Relaxed structures: BeZn3Te4

A uniaxial stress strained BeZn3Te4 along [001]. Positive strain is tensile. Indices refer to the conventional cell of the ordered crystal (Cm). On the cubic axes of the simpler crystal in which Be and Zn aren't told apart, [001] is of the type <211>. The atoms and the rest of the lattice relaxed, so that the only stress is the imposed one.

BeZn3Te4 (Cm), relaxed in PBE (VASP):
{"group": "Cm", "cell": {"a": 14.832, "b": 8.559, "c": 7.406, "beta": 109.56}, "sites": [["Be", "2a", 0.1265, 0, 0.7583], ["Be", "2a", 0.3716, 0, 0.245], ["Te", "2a", 0.0503, 0.5, 0.3601], ["Te", "2a", 0.0672, 0, 0.4039], ["Te", "2a", 0.306, 0, 0.8894], ["Te", "2a", 0.3114, 0.5, 0.872], ["Te", "4b", 0.0649, 0.2372, 0.8708], ["Te", "4b", 0.3148, 0.2366, 0.3692], ["Zn", "2a", 0.1213, 0.5, 0.7439], ["Zn", "2a", 0.3767, 0.5, 0.2552], ["Zn", "4b", 0.1242, 0.2463, 0.2519], ["Zn", "4b", 0.3744, 0.2451, 0.7504]]}

BeZn3Te4 (Cm), +1% uniaxial strain along [001], relaxed in PBE (VASP):
{"group": "Cm", "cell": {"a": 14.845, "b": 8.531, "c": 7.481, "beta": 109.99}, "sites": [["Be", "2a", 0.1264, 0, 0.7582], ["Be", "2a", 0.3716, 0, 0.245], ["Te", "2a", 0.0506, 0.5, 0.3608], ["Te", "2a", 0.0675, 0, 0.4047], ["Te", "2a", 0.3062, 0, 0.8901], ["Te", "2a", 0.3118, 0.5, 0.8728], ["Te", "4b", 0.065, 0.2373, 0.8712], ["Te", "4b", 0.3149, 0.2366, 0.3696], ["Zn", "2a", 0.1213, 0.5, 0.7434], ["Zn", "2a", 0.3765, 0.5, 0.2547], ["Zn", "4b", 0.1239, 0.246, 0.2509], ["Zn", "4b", 0.3741, 0.245, 0.7494]]}

BeZn3Te4 (Cm), +2% uniaxial strain along [001], relaxed in PBE (VASP):
{"group": "Cm", "cell": {"a": 14.857, "b": 8.506, "c": 7.555, "beta": 110.41}, "sites": [["Be", "2a", 0.1264, 0, 0.7581], ["Be", "2a", 0.3716, 0, 0.2449], ["Te", "2a", 0.0508, 0.5, 0.3614], ["Te", "2a", 0.0677, 0, 0.4054], ["Te", "2a", 0.3063, 0, 0.8907], ["Te", "2a", 0.3121, 0.5, 0.8737], ["Te", "4b", 0.0651, 0.2375, 0.8716], ["Te", "4b", 0.315, 0.2365, 0.3701], ["Zn", "2a", 0.1212, 0.5, 0.7428], ["Zn", "2a", 0.3764, 0.5, 0.2544], ["Zn", "4b", 0.1236, 0.2458, 0.25], ["Zn", "4b", 0.3738, 0.245, 0.7486]]}

BeZn3Te4 (Cm), +3% uniaxial strain along [001], relaxed in PBE (VASP):
{"group": "Cm", "cell": {"a": 14.868, "b": 8.482, "c": 7.629, "beta": 110.81}, "sites": [["Be", "2a", 0.1263, 0, 0.758], ["Be", "2a", 0.3715, 0, 0.2449], ["Te", "2a", 0.051, 0.5, 0.362], ["Te", "2a", 0.0679, 0, 0.4059], ["Te", "2a", 0.3065, 0, 0.8913], ["Te", "2a", 0.3124, 0.5, 0.8743], ["Te", "4b", 0.0652, 0.2377, 0.872], ["Te", "4b", 0.3151, 0.2365, 0.3706], ["Zn", "2a", 0.1212, 0.5, 0.7422], ["Zn", "2a", 0.3763, 0.5, 0.2539], ["Zn", "4b", 0.1233, 0.2456, 0.2492], ["Zn", "4b", 0.3735, 0.2449, 0.748]]}

BeZn3Te4 (Cm), +3% uniaxial strain along [001], other dimensions held, relaxed in PBE (VASP):
{"group": "Cm", "cell": {"a": 14.882, "b": 8.559, "c": 7.629, "beta": 110.1}, "sites": [["Be", "2a", 0.1263, 0, 0.758], ["Be", "2a", 0.3716, 0, 0.245], ["Te", "2a", 0.0511, 0.5, 0.362], ["Te", "2a", 0.0677, 0, 0.4055], ["Te", "2a", 0.3066, 0, 0.891], ["Te", "2a", 0.3123, 0.5, 0.8743], ["Te", "4b", 0.0652, 0.2376, 0.8719], ["Te", "4b", 0.3151, 0.2366, 0.3705], ["Zn", "2a", 0.1213, 0.5, 0.7424], ["Zn", "2a", 0.3763, 0.5, 0.2542], ["Zn", "4b", 0.1234, 0.2457, 0.2493], ["Zn", "4b", 0.3736, 0.2453, 0.7482]]}
